Computed properties of Ti3Au3Zn3Al2Ga (P-1)

Ti3Au3Zn3Al2Ga was modelled from TiAuZnGa (Pmmm) by replacing 66.7% of the Ga by Al in an ordered pattern.

We optimised the atoms and lattice with plane-wave r2SCAN, keeping the symmetry. For comparison we relaxed it with the machine-learned potential PET-OMAD-S.

Computing times, on virtual CPUs of a shared AMD EPYC server
Method | k-points | One run
r2SCAN | 6×6×4 | 1.9 min on 1 CPU
PET-OMAD-S | n/a | under 1 s on 1 CPU
One run is the wall time to compute the 12-atom cell from scratch, at fixed geometry with those k-points, plus any analysis of its bands, orbitals and charges, which differs between methods.

The density of states is a broadened average over interpolated bands, and can be 20% or more from the value at the Fermi level itself.

data_Ti3Au3Zn3Al2Ga
_symmetry_space_group_name_H-M 'P-1'
_symmetry_Int_Tables_number 2
_cell_length_a 5.567
_cell_length_b 5.598
_cell_length_c 6.869
_cell_angle_alpha 88.14
_cell_angle_beta 88.75
_cell_angle_gamma 61.04
loop_
_atom_site_label
_atom_site_fract_x
_atom_site_fract_y
_atom_site_fract_z
Ti1 0 0 0
Ti2 0.3378 0.3269 0.6702
Zn1 0 0.5 0
Zn2 0.6648 0.1713 0.3347
Al1 0.1664 0.6645 0.3334
Ga1 0.5 0 0
Au1 0.5 0.5 0
Au2 0.1604 0.1701 0.3381

Property | r2SCAN | PET-OMAD-S
Formation energy (eV/atom) | −0.403 | −0.400
Volume per atom (Å³) | 15.60 | 15.34
Bulk modulus (GPa) | 134 | 124
Density of states within 0.4 eV of E_F (states/eV per atom) | 0.55 | n/a
Shear modulus (GPa) | 63 | 51
Debye temperature from elasticity (K) | 346 | 310

It has no band gap in r2SCAN, and the states at the Fermi level are mainly Ti d.

At 0 K, PBEsol in a DFT program finds no imaginary vibration at the zone centre.